Relaxed structures from a DFT study of interstitial Na in Ge (Fd-3m)

They can include metastable forms and reference structures, such as a clean host or a free molecule. Learned potentials proposed many of the starting structures, and made any amorphous part.

A periodic cell (Ge54Na, charge +1), relaxed in r2SCAN:
55
Lattice="8.5147 -8.5147 0 8.5147 0 8.5147 0 -8.5147 8.5147" pbc="T T T"
Ge 7.8 -6.384 2.133
Ge 4.97 -3.552 2.133
Ge 2.064 -0.774 2.059
Ge 9.225 -10.644 3.586
Ge 6.385 -7.805 3.551
Ge 3.55 -4.967 3.55
Ge 7.796 -9.218 4.967
Ge 4.967 -6.386 4.955
Ge 10.599 -6.397 4.962
Ge 2.137 -3.557 4.968
Ge 7.797 -3.555 4.962
Ge 4.957 -0.75 4.963
Ge 9.232 -13.473 6.402
Ge 12.052 -10.651 6.403
Ge 6.396 -10.638 6.402
Ge 3.553 -7.802 6.383
Ge 9.215 -7.817 6.403
Ge 6.382 -4.971 6.385
Ge 7.809 -12.06 7.807
Ge 4.97 -9.215 7.79
Ge 10.638 -9.229 7.808
Ge 2.14 -6.384 7.79
Ge 7.793 -6.391 7.792
Ge 4.962 -3.56 7.792
Ge 10.593 -3.499 7.847
Ge 7.853 -0.757 7.847
Ge 13.48 -6.386 7.852
Ge 9.223 -16.291 9.222
Ge 6.397 -13.471 9.24
Ge 12.055 -13.477 9.224
Ge 3.577 -10.645 9.221
Ge 9.224 -10.645 9.236
Ge 14.871 -10.641 9.221
Ge 6.392 -7.814 9.223
Ge 12.052 -7.817 9.24
Ge 9.226 -4.997 9.222
Ge 10.642 -12.064 10.64
Ge 7.805 -9.226 10.64
Ge 13.478 -9.221 10.647
Ge 4.967 -6.388 10.603
Ge 10.648 -6.39 10.648
Ge 7.87 -3.483 10.571
Ge 11.972 -16.41 11.978
Ge 14.994 -13.392 11.973
Ge 9.217 -13.474 12.063
Ge 6.393 -10.648 12.063
Ge 12.055 -10.639 12.062
Ge 9.231 -7.814 12.062
Na 13.478 -14.898 13.475
Ge 13.491 -12.024 13.475
Ge 10.652 -9.218 13.475
Ge 7.846 -6.378 13.474
Ge 9.224 -10.642 14.879
Ge 14.972 -16.388 14.979
Ge 11.99 -13.41 14.979

A periodic cell (Ge54Na, charge -1), relaxed in r2SCAN:
55
Lattice="8.5147 -8.5147 0 8.5147 0 8.5147 0 -8.5147 8.5147" pbc="T T T"
Ge 7.801 -6.378 2.128
Ge 4.971 -3.544 2.124
Ge 2.137 -0.714 2.125
Ge 9.228 -10.653 3.552
Ge 6.377 -7.803 3.554
Ge 3.544 -4.972 3.554
Ge 7.854 -9.177 4.944
Ge 10.725 -6.309 4.869
Ge 4.967 -6.381 4.965
Ge 2.134 -3.55 4.963
Ge 7.803 -3.542 4.954
Ge 4.975 -0.714 4.955
Ge 9.299 -7.732 6.31
Ge 9.223 -13.483 6.388
Ge 12.062 -10.651 6.387
Ge 6.472 -10.557 6.444
Ge 3.548 -7.806 6.389
Ge 6.383 -4.97 6.389
Ge 10.67 -9.17 7.74
Ge 7.861 -6.362 7.742
Ge 7.807 -12.065 7.805
Ge 4.965 -9.222 7.804
Ge 2.045 -6.47 7.756
Ge 13.483 -6.38 7.803
Ge 4.942 -3.574 7.789
Ge 10.647 -3.545 7.801
Ge 7.729 -0.786 7.887
Ge 11.964 -13.585 9.098
Ge 9.177 -10.553 9.139
Ge 6.478 -7.856 9.139
Ge 6.38 -13.482 9.23
Ge 3.547 -10.65 9.228
Ge 12.056 -7.802 9.237
Ge 9.228 -4.973 9.237
Ge 9.174 -16.368 9.251
Ge 14.817 -10.727 9.329
Ge 10.516 -11.956 10.523
Ge 5.074 -6.516 10.522
Ge 7.81 -9.222 10.633
Ge 10.644 -6.385 10.643
Ge 13.439 -9.215 10.681
Ge 7.814 -3.59 10.682
Na 12.736 -12.808 11.391
Ge 12.105 -16.332 12.027
Ge 9.217 -13.442 12.026
Ge 6.386 -10.646 12.064
Ge 9.22 -7.808 12.075
Ge 15.021 -13.588 12.179
Ge 11.958 -10.522 12.181
Ge 13.587 -11.956 13.616
Ge 10.555 -9.177 13.563
Ge 7.849 -6.475 13.564
Ge 12.089 -13.456 14.917
Ge 14.877 -16.375 14.967
Ge 9.169 -10.666 14.964

A periodic cell (Ge128Na, charge +1), relaxed in r2SCAN:
129
Lattice="11.353 -11.353 0 11.353 0 11.353 0 -11.353 11.353" pbc="T T T"
Ge 10.643 -9.223 2.136
Ge 7.807 -6.387 2.136
Ge 4.961 -3.547 2.131
Ge 2.13 -0.717 2.131
Ge 9.223 -10.642 3.548
Ge 6.386 -7.806 3.548
Ge 12.056 -13.475 3.553
Ge 3.554 -4.972 3.553
Ge 4.904 -0.772 4.906
Ge 10.64 -12.058 4.973
Ge 7.805 -9.225 4.969
Ge 13.475 -9.221 4.971
Ge 4.972 -6.391 4.973
Ge 10.64 -6.39 4.973
Ge 7.808 -3.555 4.971
Ge 2.129 -3.548 4.957
Ge 12.08 -16.302 6.395
Ge 9.224 -13.48 6.388
Ge 14.883 -13.498 6.395
Ge 6.387 -10.642 6.389
Ge 12.062 -10.643 6.389
Ge 3.548 -7.805 6.388
Ge 9.221 -7.807 6.391
Ge 6.385 -4.967 6.389
Ge 10.644 -14.897 7.809
Ge 7.806 -12.062 7.808
Ge 13.477 -12.064 7.81
Ge 4.968 -9.224 7.808
Ge 10.643 -9.226 7.809
Ge 16.271 -9.227 7.807
Ge 2.134 -6.386 7.808
Ge 7.804 -6.387 7.809
Ge 13.475 -6.387 7.806
Ge 4.966 -3.552 7.809
Ge 10.642 -3.554 7.807
Ge 7.804 -0.758 7.808
Ge 12.073 -19.146 9.237
Ge 9.235 -16.308 9.238
Ge 14.899 -16.318 9.227
Ge 6.388 -13.481 9.225
Ge 12.063 -13.483 9.228
Ge 17.727 -13.492 9.238
Ge 14.889 -10.654 9.238
Ge 3.548 -10.641 9.225
Ge 9.224 -10.644 9.226
Ge 6.385 -7.805 9.226
Ge 12.062 -7.807 9.226
Ge 9.221 -4.966 9.226
Ge 7.806 -14.896 10.648
Ge 13.481 -14.902 10.649
Ge 4.97 -12.06 10.641
Ge 10.643 -12.064 10.645
Ge 2.134 -9.223 10.647
Ge 7.806 -9.225 10.643
Ge 13.477 -9.227 10.649
Ge 4.966 -6.387 10.644
Ge 10.641 -6.388 10.64
Ge 7.804 -3.552 10.648
Ge 13.482 -3.547 10.65
Ge 10.65 -17.733 10.652
Ge 16.314 -12.068 10.653
Ge 19.159 -9.225 10.692
Ge 16.259 -6.326 10.706
Ge 10.705 -0.771 10.708
Ge 12.078 -21.986 12.081
Ge 14.899 -19.155 12.065
Ge 9.234 -19.147 12.073
Ge 6.395 -16.305 12.081
Ge 12.066 -16.316 12.072
Ge 17.734 -16.319 12.063
Ge 3.552 -13.477 12.058
Ge 9.227 -13.483 12.066
Ge 14.896 -13.486 12.07
Ge 20.569 -13.498 12.082
Ge 17.729 -10.653 12.074
Ge 6.387 -10.643 12.06
Ge 12.062 -10.647 12.064
Ge 9.224 -7.805 12.06
Ge 14.884 -7.813 12.081
Ge 12.059 -4.971 12.058
Ge 13.482 -17.74 13.488
Ge 10.643 -14.902 13.488
Ge 16.319 -14.902 13.486
Ge 7.807 -12.063 13.478
Ge 13.481 -12.063 13.486
Ge 19.157 -12.063 13.488
Ge 4.968 -9.223 13.477
Ge 10.643 -9.226 13.477
Ge 16.32 -9.227 13.488
Ge 7.803 -6.387 13.476
Ge 13.48 -6.379 13.485
Ge 10.652 -3.551 13.486
Ge 14.883 -21.983 14.887
Ge 12.06 -19.156 14.903
Ge 17.727 -19.146 14.891
Ge 9.225 -16.322 14.903
Ge 14.894 -16.313 14.902
Ge 20.563 -16.303 14.886
Ge 6.398 -13.498 14.887
Ge 12.068 -13.487 14.902
Ge 17.736 -13.481 14.902
Ge 9.236 -10.655 14.891
Ge 14.901 -10.645 14.902
Ge 12.079 -7.817 14.886
Ge 16.314 -17.734 16.317
Ge 13.481 -14.901 16.331
Ge 19.155 -14.894 16.323
Ge 10.649 -12.069 16.318
Ge 16.322 -12.061 16.324
Ge 7.805 -9.225 16.27
Ge 13.488 -9.228 16.324
Ge 10.707 -6.323 16.258
Ge 17.655 -22.08 17.655
Ge 14.89 -19.147 17.731
Ge 20.661 -19.074 17.654
Ge 12.059 -16.322 17.741
Ge 17.728 -16.309 17.73
Ge 9.234 -13.491 17.731
Ge 14.903 -13.479 17.741
Ge 12.072 -10.653 17.731
Na 19.157 -20.576 19.156
Ge 19.161 -17.69 19.159
Ge 16.321 -14.895 19.159
Ge 13.488 -12.062 19.159
Ge 10.692 -9.222 19.16
Ge 14.885 -16.305 20.566
Ge 12.077 -13.496 20.567
Ge 20.661 -22.079 20.66
Ge 17.656 -19.075 20.659

A periodic cell (Ge54Na, charge +1), relaxed in HSE06:
55
Lattice="8.5147 -8.5147 0 8.5147 0 8.5147 0 -8.5147 8.5147" pbc="T T T"
Ge 7.8 -6.384 2.133
Ge 4.97 -3.552 2.133
Ge 2.064 -0.774 2.059
Ge 9.225 -10.644 3.586
Ge 6.385 -7.805 3.551
Ge 3.55 -4.967 3.55
Ge 7.796 -9.218 4.967
Ge 4.967 -6.386 4.955
Ge 10.599 -6.397 4.962
Ge 2.137 -3.557 4.968
Ge 7.797 -3.555 4.962
Ge 4.957 -0.75 4.963
Ge 9.232 -13.473 6.402
Ge 12.052 -10.651 6.403
Ge 6.396 -10.638 6.402
Ge 3.553 -7.802 6.383
Ge 9.215 -7.817 6.403
Ge 6.382 -4.971 6.385
Ge 7.809 -12.06 7.807
Ge 4.97 -9.215 7.79
Ge 10.638 -9.229 7.808
Ge 2.14 -6.384 7.79
Ge 7.793 -6.391 7.792
Ge 4.962 -3.56 7.792
Ge 10.593 -3.499 7.847
Ge 7.853 -0.757 7.847
Ge 13.48 -6.386 7.852
Ge 9.223 -16.291 9.222
Ge 6.397 -13.471 9.24
Ge 12.055 -13.477 9.224
Ge 3.577 -10.645 9.221
Ge 9.224 -10.645 9.236
Ge 14.871 -10.641 9.221
Ge 6.392 -7.814 9.223
Ge 12.052 -7.817 9.24
Ge 9.226 -4.997 9.222
Ge 10.642 -12.064 10.64
Ge 7.805 -9.226 10.64
Ge 13.478 -9.221 10.647
Ge 4.967 -6.388 10.603
Ge 10.648 -6.39 10.648
Ge 7.87 -3.483 10.571
Ge 11.972 -16.41 11.978
Ge 14.994 -13.392 11.973
Ge 9.217 -13.474 12.063
Ge 6.393 -10.648 12.063
Ge 12.055 -10.639 12.062
Ge 9.231 -7.814 12.062
Na 13.478 -14.898 13.475
Ge 13.491 -12.024 13.475
Ge 10.652 -9.218 13.475
Ge 7.846 -6.378 13.474
Ge 9.224 -10.642 14.879
Ge 14.972 -16.388 14.979
Ge 11.99 -13.41 14.979

A periodic cell (Ge54Na, net moment 1 μB), relaxed in HSE06:
55
Lattice="8.5147 -8.5147 0 8.5147 0 8.5147 0 -8.5147 8.5147" pbc="T T T"
Ge 7.814 -6.379 2.101
Ge 4.982 -3.535 2.113
Ge 2.14 -0.701 2.1
Ge 9.244 -10.636 3.534
Ge 6.394 -7.789 3.535
Ge 3.561 -4.956 3.539
Ge 7.82 -9.212 4.924
Ge 4.984 -6.369 4.949
Ge 2.149 -3.531 4.948
Ge 7.806 -3.528 4.949
Ge 4.989 -0.708 4.948
Ge 10.558 -6.473 5.029
Ge 9.246 -13.468 6.37
Ge 6.452 -10.579 6.433
Ge 12.081 -10.637 6.378
Ge 3.562 -7.787 6.371
Ge 6.392 -4.95 6.38
Ge 9.17 -7.862 6.454
Ge 7.825 -12.067 7.792
Ge 4.965 -9.206 7.792
Ge 10.68 -9.22 7.785
Ge 2.142 -6.375 7.777
Ge 7.812 -6.351 7.785
Ge 13.497 -6.383 7.799
Ge 4.989 -3.526 7.771
Ge 10.645 -3.531 7.799
Ge 7.817 -0.696 7.786
Ge 9.238 -16.308 9.208
Ge 6.393 -13.472 9.218
Ge 12.079 -13.466 9.18
Ge 3.56 -10.638 9.218
Ge 9.19 -10.584 9.182
Ge 14.911 -10.631 9.214
Ge 6.449 -7.842 9.181
Ge 12.069 -7.794 9.227
Ge 9.235 -4.958 9.227
Ge 10.589 -11.977 10.543
Ge 5.059 -6.437 10.539
Ge 7.819 -9.213 10.636
Ge 13.5 -9.205 10.621
Ge 10.654 -6.374 10.632
Ge 7.826 -3.525 10.62
Ge 12.077 -16.352 12.06
Ge 9.191 -13.472 12.063
Na 12.07 -13.479 12.058
Ge 14.955 -13.466 12.061
Ge 6.396 -10.635 12.057
Ge 12.073 -10.591 12.062
Ge 9.235 -7.793 12.059
Ge 13.573 -11.969 13.55
Ge 10.648 -9.201 13.474
Ge 7.828 -6.378 13.473
Ge 14.91 -16.311 14.893
Ge 12.062 -13.481 14.937
Ge 9.231 -10.633 14.894

A periodic cell (Ge54Na, charge -1), relaxed in HSE06:
55
Lattice="8.5147 -8.5147 0 8.5147 0 8.5147 0 -8.5147 8.5147" pbc="T T T"
Ge 7.822 -6.371 2.107
Ge 4.981 -3.538 2.113
Ge 2.146 -0.696 2.102
Ge 9.243 -10.638 3.525
Ge 6.395 -7.79 3.529
Ge 3.556 -4.963 3.533
Ge 7.825 -9.211 4.916
Ge 4.988 -6.366 4.944
Ge 2.151 -3.53 4.94
Ge 4.99 -0.704 4.947
Ge 10.563 -6.471 5.023
Ge 7.811 -3.528 4.953
Ge 9.249 -13.466 6.366
Ge 6.458 -10.575 6.43
Ge 12.081 -10.644 6.382
Ge 3.565 -7.784 6.369
Ge 6.387 -4.953 6.387
Ge 9.167 -7.868 6.451
Ge 7.821 -12.071 7.79
Ge 4.963 -9.214 7.789
Ge 10.681 -9.219 7.774
Ge 2.139 -6.377 7.773
Ge 7.815 -6.353 7.774
Ge 13.491 -6.379 7.797
Ge 4.985 -3.529 7.77
Ge 10.646 -3.536 7.799
Ge 7.814 -0.694 7.798
Ge 9.239 -16.306 9.211
Ge 6.391 -13.477 9.219
Ge 12.07 -13.478 9.191
Ge 3.555 -10.643 9.218
Ge 9.177 -10.58 9.173
Ge 14.902 -10.635 9.226
Ge 6.456 -7.861 9.171
Ge 12.064 -7.798 9.229
Ge 9.227 -4.963 9.23
Ge 10.592 -11.957 10.529
Ge 5.078 -6.438 10.518
Ge 7.819 -9.216 10.635
Ge 13.495 -9.2 10.626
Ge 10.647 -6.379 10.632
Ge 7.825 -3.529 10.621
Na 12.09 -13.462 12.043
Ge 12.086 -16.347 12.058
Ge 9.201 -13.463 12.068
Ge 14.954 -13.474 12.069
Ge 6.393 -10.641 12.066
Ge 12.064 -10.583 12.076
Ge 9.229 -7.796 12.071
Ge 13.583 -11.955 13.543
Ge 10.643 -9.194 13.487
Ge 7.829 -6.377 13.482
Ge 14.909 -16.312 14.907
Ge 12.063 -13.477 14.933
Ge 9.227 -10.632 14.912

A periodic cell (Ge54Na, charge +1), relaxed in DD-RSH-CAM:
55
Lattice="8.5147 -8.5147 0 8.5147 0 8.5147 0 -8.5147 8.5147" pbc="T T T"
Ge 7.8 -6.384 2.133
Ge 4.97 -3.552 2.133
Ge 2.064 -0.774 2.059
Ge 9.225 -10.644 3.586
Ge 6.385 -7.805 3.551
Ge 3.55 -4.967 3.55
Ge 7.796 -9.218 4.967
Ge 4.967 -6.386 4.955
Ge 10.599 -6.397 4.962
Ge 2.137 -3.557 4.968
Ge 7.797 -3.555 4.962
Ge 4.957 -0.75 4.963
Ge 9.232 -13.473 6.402
Ge 12.052 -10.651 6.403
Ge 6.396 -10.638 6.402
Ge 3.553 -7.802 6.383
Ge 9.215 -7.817 6.403
Ge 6.382 -4.971 6.385
Ge 7.809 -12.06 7.807
Ge 4.97 -9.215 7.79
Ge 10.638 -9.229 7.808
Ge 2.14 -6.384 7.79
Ge 7.793 -6.391 7.792
Ge 4.962 -3.56 7.792
Ge 10.593 -3.499 7.847
Ge 7.853 -0.757 7.847
Ge 13.48 -6.386 7.852
Ge 9.223 -16.291 9.222
Ge 6.397 -13.471 9.24
Ge 12.055 -13.477 9.224
Ge 3.577 -10.645 9.221
Ge 9.224 -10.645 9.236
Ge 14.871 -10.641 9.221
Ge 6.392 -7.814 9.223
Ge 12.052 -7.817 9.24
Ge 9.226 -4.997 9.222
Ge 10.642 -12.064 10.64
Ge 7.805 -9.226 10.64
Ge 13.478 -9.221 10.647
Ge 4.967 -6.388 10.603
Ge 10.648 -6.39 10.648
Ge 7.87 -3.483 10.571
Ge 11.972 -16.41 11.978
Ge 14.994 -13.392 11.973
Ge 9.217 -13.474 12.063
Ge 6.393 -10.648 12.063
Ge 12.055 -10.639 12.062
Ge 9.231 -7.814 12.062
Na 13.478 -14.898 13.475
Ge 13.491 -12.024 13.475
Ge 10.652 -9.218 13.475
Ge 7.846 -6.378 13.474
Ge 9.224 -10.642 14.879
Ge 14.972 -16.388 14.979
Ge 11.99 -13.41 14.979

A periodic cell (Ge54Na, net moment 1 μB), relaxed in DD-RSH-CAM:
55
Lattice="8.5147 -8.5147 0 8.5147 0 8.5147 0 -8.5147 8.5147" pbc="T T T"
Ge 7.814 -6.38 2.098
Ge 4.98 -3.537 2.113
Ge 2.139 -0.7 2.097
Ge 9.247 -10.634 3.535
Ge 6.394 -7.787 3.535
Ge 3.561 -4.955 3.542
Ge 7.817 -9.215 4.917
Ge 4.981 -6.371 4.947
Ge 2.146 -3.534 4.946
Ge 7.808 -3.529 4.949
Ge 4.989 -0.706 4.947
Ge 10.557 -6.474 5.028
Ge 9.248 -13.471 6.373
Ge 6.457 -10.574 6.441
Ge 12.083 -10.636 6.376
Ge 3.559 -7.785 6.373
Ge 6.392 -4.949 6.377
Ge 9.17 -7.862 6.453
Ge 7.826 -12.073 7.788
Ge 4.959 -9.205 7.789
Ge 10.681 -9.223 7.785
Ge 2.141 -6.376 7.777
Ge 13.497 -6.384 7.796
Ge 7.809 -6.349 7.784
Ge 4.987 -3.528 7.772
Ge 10.646 -3.531 7.796
Ge 7.816 -0.697 7.784
Ge 9.239 -16.307 9.209
Ge 6.394 -13.471 9.222
Ge 12.08 -13.465 9.186
Ge 3.561 -10.637 9.221
Ge 9.188 -10.581 9.182
Ge 14.912 -10.63 9.215
Ge 6.452 -7.843 9.181
Ge 12.072 -7.792 9.228
Ge 9.238 -4.956 9.229
Ge 10.585 -11.978 10.541
Ge 5.058 -6.441 10.539
Ge 7.818 -9.214 10.641
Ge 13.499 -9.208 10.618
Ge 10.653 -6.375 10.632
Ge 7.823 -3.526 10.618
Ge 12.076 -16.348 12.061
Ge 9.194 -13.473 12.064
Na 12.071 -13.478 12.058
Ge 14.954 -13.464 12.064
Ge 6.396 -10.635 12.06
Ge 12.075 -10.593 12.063
Ge 9.237 -7.791 12.063
Ge 13.576 -11.967 13.549
Ge 10.648 -9.205 13.471
Ge 7.825 -6.379 13.471
Ge 14.912 -16.309 14.895
Ge 12.065 -13.478 14.934
Ge 9.232 -10.632 14.897

A periodic cell (Ge54Na, charge -1), relaxed in DD-RSH-CAM:
55
Lattice="8.5147 -8.5147 0 8.5147 0 8.5147 0 -8.5147 8.5147" pbc="T T T"
Ge 7.824 -6.369 2.105
Ge 4.986 -3.531 2.119
Ge 2.145 -0.696 2.107
Ge 9.243 -10.643 3.53
Ge 6.389 -7.785 3.527
Ge 3.554 -4.962 3.534
Ge 7.819 -9.211 4.895
Ge 4.965 -6.381 4.933
Ge 2.134 -3.551 4.935
Ge 7.806 -3.537 4.965
Ge 4.977 -0.711 4.965
Ge 10.574 -6.453 5.054
Ge 9.241 -13.486 6.378
Ge 12.062 -10.656 6.38
Ge 9.169 -7.861 6.442
Ge 3.548 -7.789 6.378
Ge 6.373 -4.968 6.379
Ge 6.475 -10.556 6.452
Ge 7.831 -12.072 7.776
Ge 4.958 -9.203 7.776
Ge 10.674 -9.225 7.779
Ge 2.128 -6.388 7.773
Ge 7.804 -6.356 7.779
Ge 13.515 -6.364 7.791
Ge 4.963 -3.552 7.775
Ge 10.664 -3.515 7.796
Ge 7.813 -0.703 7.788
Ge 9.233 -16.314 9.225
Ge 6.406 -13.46 9.235
Ge 12.059 -13.487 9.204
Ge 3.571 -10.625 9.238
Ge 9.181 -10.581 9.187
Ge 14.898 -10.645 9.209
Ge 6.45 -7.853 9.186
Ge 12.074 -7.782 9.208
Ge 9.245 -4.956 9.21
Ge 10.589 -11.97 10.538
Ge 5.055 -6.447 10.533
Ge 7.811 -9.223 10.644
Ge 13.498 -9.2 10.597
Ge 10.649 -6.379 10.614
Ge 7.827 -3.532 10.598
Ge 12.076 -16.339 12.079
Ge 9.206 -13.467 12.078
Na 12.076 -13.471 12.086
Ge 14.961 -13.465 12.059
Ge 6.394 -10.636 12.084
Ge 12.083 -10.577 12.063
Ge 9.237 -7.793 12.062
Ge 13.609 -11.935 13.52
Ge 10.644 -9.208 13.461
Ge 7.82 -6.385 13.458
Ge 14.915 -16.311 14.902
Ge 12.101 -13.442 14.936
Ge 9.234 -10.63 14.904
